Tetragonal Ni12CdAl3 from first principles

Ni12CdAl3 was built from Ni12ZnAl3 (P4/mmm) by replacing Zn by Cd.

Method
The geometry is from PBE (Quantum ESPRESSO, 70 Ry cutoff) under symmetry constraints. Single-point runs followed with all-electron LDA (FLEUR). Values from the machine-learned potential PET-OMat-S follow a separate relaxation.

Computing times, on virtual CPUs of a shared server
Method | k-points | One run
PBE (Quantum ESPRESSO) | 9×9×2 | 8.5 min on 16 CPUs
LDA (FLEUR) | 9×9×2 | not given
PET-OMat-S | n/a | under 1 s on 1 CPU
One run is the wall time to compute the 16-atom cell from scratch, at fixed geometry with those k-points, plus any analysis of its bands, orbitals and charges, which differs between methods.

The density of states is a broadened average over interpolated bands, and can be 20% or more from the value at the Fermi level itself. The spins were started parallel, and another order may lie lower.

Properties
Property | Method and value
Formation energy (eV/atom) | PBE gives −0.290, PET-OMat-S gives −0.283
Spin moment per atom (μB) | PBE gives 0.20, LDA gives 0.14
Volume per atom (Å³) | PBE gives 11.76, PET-OMat-S gives 11.66
Bulk modulus (GPa) | PET-OMat-S gives 173
Density of states within 0.4 eV of E_F (states/eV per atom) | PBE gives 0.97, LDA gives 1.03

It has no band gap in PBE, and the states at the Fermi level are mainly Ni d.

Stability
At 0 K, PET-OMat-S finds no imaginary vibration in a supercell of 64 atoms.

Structure
{"space_group": "P4/mmm (No. 123)", "abc_angstrom": [3.611, 3.611, 14.431], "angles": [90, 90, 90], "sites": [["Al", "2g", 0, 0, 0.2565], ["Al", "1b", 0, 0, 0.5], ["Ni", "1c", 0.5, 0.5, 0], ["Ni", "2h", 0.5, 0.5, 0.2569], ["Ni", "1d", 0.5, 0.5, 0.5], ["Ni", "4i", 0, 0.5, 0.1362], ["Ni", "4i", 0, 0.5, 0.3782], ["Cd", "1a", 0, 0, 0]]}